Relaxed structures: CoNiB

The amount of Mn in CoNiB was varied, by putting it in place of one Co atom in cells of 24 and 12 atoms. In each cell the atoms and the lattice relaxed.

Mn substituting for Co in CoNiB (Ima2), 12.5% Mn, spin-polarized, relaxed in r2SCAN:
24
Lattice="-4.1867 -4.9966 0.0114 -4.1867 4.9966 -0.0114 4.1867 0.0115 -4.9811" pbc="T T T"
Co -1.051 -3.338 -4.561
Co 1.047 -1.634 -4.606
Co -1.042 1.659 -4.572
Co -3.14 -1.619 -4.521
B -4.245 0.032 -3.774
B -2.035 0.032 -3.774
B -0.007 -0.004 -3.73
B 2.1 -0.004 -3.73
Ni -3.14 -3.312 -2.886
Ni -1.045 -1.669 -2.899
Ni -3.14 1.666 -2.93
Ni -1.048 3.327 -2.91
Mn -3.14 -0.802 -2.053
Co -5.226 0.841 -2.063
Co -1.054 0.841 -2.063
Co -3.14 4.158 -2.089
B -4.176 2.503 -1.264
B -2.104 2.503 -1.264
B -4.253 -2.535 -1.209
B -2.027 -2.535 -1.209
Ni -3.14 -4.158 -0.41
Ni -5.248 -0.838 -0.43
Ni -1.032 -0.838 -0.43
Ni -3.14 0.865 -0.384

Mn substituting for Co in CoNiB (Ima2), 12.5% Mn, spin-polarized, relaxed in PBEsol:
24
Lattice="-4.1826 -4.9308 0.0167 -4.1826 4.9308 -0.0167 4.1826 0.0167 -4.9302" pbc="T T T"
Co 1.046 -1.609 -4.562
Co -1.054 -3.282 -4.516
Co -3.137 -1.59 -4.485
Co -1.037 1.649 -4.532
B -4.225 0.045 -3.731
B -2.049 0.045 -3.731
B -0.013 0.007 -3.675
B 2.105 0.007 -3.675
Ni -1.057 -1.644 -2.869
Ni -3.137 1.659 -2.899
Ni -1.035 3.286 -2.886
Ni -3.137 -3.258 -2.839
Co -5.214 0.821 -2.076
Co -1.06 0.821 -2.076
Co -3.137 4.1 -2.083
Mn -3.137 -0.8 -2.03
B -4.253 -2.507 -1.189
B -2.021 -2.507 -1.189
B -4.181 2.468 -1.234
B -2.093 2.468 -1.234
Ni -3.137 -4.101 -0.413
Ni -5.236 -0.824 -0.42
Ni -1.038 -0.824 -0.42
Ni -3.137 0.838 -0.381

Mn substituting for Co in CoNiB (Ima2), 25% Mn, spin-polarized, relaxed in r2SCAN:
12
Lattice="-4.228 0 0 0 -5.013 0.0281 0 -0.0283 4.9811" pbc="T T T"
Co -1.057 -3.367 0.436
Co -3.171 -1.624 0.402
B -2.046 -5.009 1.227
B -0.068 -5.009 1.227
Ni -3.171 -3.342 2.104
Ni -1.057 -1.704 2.088
Co -1.057 -4.204 2.934
Mn -3.171 -0.824 2.937
B -2.037 -2.57 3.775
B -0.077 -2.57 3.775
Ni -3.171 -4.147 4.623
Ni -1.057 -0.892 4.556

Mn substituting for Co in CoNiB (Ima2), 25% Mn, spin-polarized, relaxed in PBEsol:
12
Lattice="-4.2008 0 0 0 -4.9438 0.0328 0 -0.0328 4.9375" pbc="T T T"
Co -1.05 -3.305 0.423
Co -3.151 -1.601 0.418
B -2.052 -4.928 1.243
B -0.049 -4.928 1.243
Ni -3.151 -3.292 2.091
Ni -1.05 -1.679 2.075
Co -1.05 -4.16 2.876
Mn -3.151 -0.833 2.901
B -2.053 -2.539 3.75
B -0.048 -2.539 3.75
Ni -1.05 -0.868 4.513
Ni -3.151 -4.131 4.571
